Crystal record: CaTiS3 (Amm2)

CaTiS3 was modelled from SrTiS3 (Amm2; itself made from BaTiO3 by substitution) by replacing Sr by Ca.

How was it computed?
Structure relaxed by PBE in the program VASP. Also run on that structure: G0W0@PBE (VASP) and r2SCAN (Quantum ESPRESSO).

Computing times, on virtual CPUs of a shared server
Method | k-points | One run
PBE (VASP) | 5×5×5 | not given
r2SCAN (Quantum ESPRESSO) | 5×5×5 | 5 min on 1 CPU
HSE06 (Quantum ESPRESSO) | 3×3×3 | 2.9 min on 2 CPUs
G0W0@PBE (VASP) | 3×2×2 | not given
One run is the wall time to compute the 5-atom cell from scratch, at fixed geometry with those k-points, plus any analysis of its bands, orbitals and charges, which differs between methods.

A machine-learned potential finds that this structure, once disturbed, distorts and gains at least 114 meV per atom. The G0W0@PBE k-mesh misses a band edge, which was reached by a step of 0.10 eV along the PBE bands. The formation energy's elemental references include the S8 molecule.

Where are the atoms?
The crystal is orthorhombic (Amm2). Its primitive cell in POSCAR format:
CaTiS3
1.0
4.6999 0 0
0 3.3013 3.6847
0 -3.3013 3.6847
S Ti Ca
3 1 1
Direct
0.5 0.9724 0.4434
0.5 0.4434 0.9724
0 0.4615 0.4615
0.5 0.5154 0.5154
0 0.0872 0.0872

What is known of its stability?
At 0 K, PBE finds it unstable, with imaginary vibration at the zone centre (down to 86i cm⁻¹).

What does the calculation predict?
Property | Method and value
Band gap (eV) | PBE gives 0.47, G0W0@PBE gives 1.59, r2SCAN gives 0.72
Formation energy (eV/atom) | PBE gives −1.402
Volume per atom (Å³) | PBE gives 22.87
Harmonic-mean electron mass (m_e) | PBE gives 0.542, r2SCAN gives 0.567
Highest TO phonon at Γ (cm⁻¹) | PBE gives 387

In PBE the gap is indirect; the valence edge is mainly S p; the conduction edge is mainly Ti d. PBEsol in the program GPAW disagrees on the band gap, giving 0.02 eV. The machine-learned potential MACE-MPA-0 has no result, as it relaxes the crystal to another structure.